Relaxed structures: Pt5NiPdSi2

Biaxial strain was applied to Pt5NiPdSi2 in the (001) plane. Positive strain is tensile. The atoms and the rest of the lattice relaxed, so that the only stress is the imposed one.

Pt5NiPdSi2 (I-4m2), -0.5% biaxial strain in the (001) plane, relaxed in r2SCAN (VASP):
{"group": "I-4m2", "cell": {"a": 3.869, "c": 19.004}, "sites": [["Ni", "2d", 0, 0.5, 0.75], ["Pd", "2b", 0, 0, 0.5], ["Pt", "2c", 0, 0.5, 0.25], ["Pt", "4f", 0, 0.5, 0.0991], ["Pt", "4f", 0, 0.5, 0.6016], ["Si", "4e", 0, 0, 0.1749]]}

Pt5NiPdSi2 (I-4m2), -0.5% biaxial strain in the (001) plane, relaxed in PBEsol (VASP):
{"group": "I-4m2", "cell": {"a": 3.854, "c": 18.83}, "sites": [["Ni", "2d", 0, 0.5, 0.75], ["Pd", "2b", 0, 0, 0.5], ["Pt", "2c", 0, 0.5, 0.25], ["Pt", "4f", 0, 0.5, 0.0981], ["Pt", "4f", 0, 0.5, 0.6003], ["Si", "4e", 0, 0, 0.1746]]}

Pt5NiPdSi2 (I-4m2), +0.5% biaxial strain in the (001) plane, relaxed in r2SCAN (VASP):
{"group": "I-4m2", "cell": {"a": 3.907, "c": 18.735}, "sites": [["Ni", "2d", 0, 0.5, 0.75], ["Pd", "2b", 0, 0, 0.5], ["Pt", "2c", 0, 0.5, 0.25], ["Pt", "4f", 0, 0.5, 0.0988], ["Pt", "4f", 0, 0.5, 0.6015], ["Si", "4e", 0, 0, 0.1745]]}

Pt5NiPdSi2 (I-4m2), +0.5% biaxial strain in the (001) plane, relaxed in PBEsol (VASP):
{"group": "I-4m2", "cell": {"a": 3.892, "c": 18.549}, "sites": [["Ni", "2d", 0, 0.5, 0.75], ["Pd", "2b", 0, 0, 0.5], ["Pt", "2c", 0, 0.5, 0.25], ["Pt", "4f", 0, 0.5, 0.0978], ["Pt", "4f", 0, 0.5, 0.6002], ["Si", "4e", 0, 0, 0.1743]]}

Pt5NiPdSi2 (I-4m2), +1% biaxial strain in the (001) plane, relaxed in r2SCAN (VASP):
{"group": "I-4m2", "cell": {"a": 3.927, "c": 18.6}, "sites": [["Ni", "2d", 0, 0.5, 0.75], ["Pd", "2b", 0, 0, 0.5], ["Pt", "2c", 0, 0.5, 0.25], ["Pt", "4f", 0, 0.5, 0.0986], ["Pt", "4f", 0, 0.5, 0.6014], ["Si", "4e", 0, 0, 0.1743]]}

Pt5NiPdSi2 (I-4m2), +1% biaxial strain in the (001) plane, relaxed in PBEsol (VASP):
{"group": "I-4m2", "cell": {"a": 3.912, "c": 18.408}, "sites": [["Ni", "2d", 0, 0.5, 0.75], ["Pd", "2b", 0, 0, 0.5], ["Pt", "2c", 0, 0.5, 0.25], ["Pt", "4f", 0, 0.5, 0.0975], ["Pt", "4f", 0, 0.5, 0.6001], ["Si", "4e", 0, 0, 0.1741]]}

Pt5NiPdSi2 (I-4m2), +1% biaxial strain in the (001) plane, other dimensions held, relaxed in r2SCAN (VASP):
{"group": "I-4m2", "cell": {"a": 3.927, "c": 18.872}, "sites": [["Ni", "2d", 0, 0.5, 0.75], ["Pd", "2b", 0, 0, 0.5], ["Pt", "2c", 0, 0.5, 0.25], ["Pt", "4f", 0, 0.5, 0.0993], ["Pt", "4f", 0, 0.5, 0.602], ["Si", "4e", 0, 0, 0.1745]]}

Pt5NiPdSi2 (I-4m2), +1% biaxial strain in the (001) plane, other dimensions held, relaxed in PBEsol (VASP):
{"group": "I-4m2", "cell": {"a": 3.912, "c": 18.692}, "sites": [["Ni", "2d", 0, 0.5, 0.75], ["Pd", "2b", 0, 0, 0.5], ["Pt", "2c", 0, 0.5, 0.25], ["Pt", "4f", 0, 0.5, 0.0982], ["Pt", "4f", 0, 0.5, 0.6006], ["Si", "4e", 0, 0, 0.1743]]}
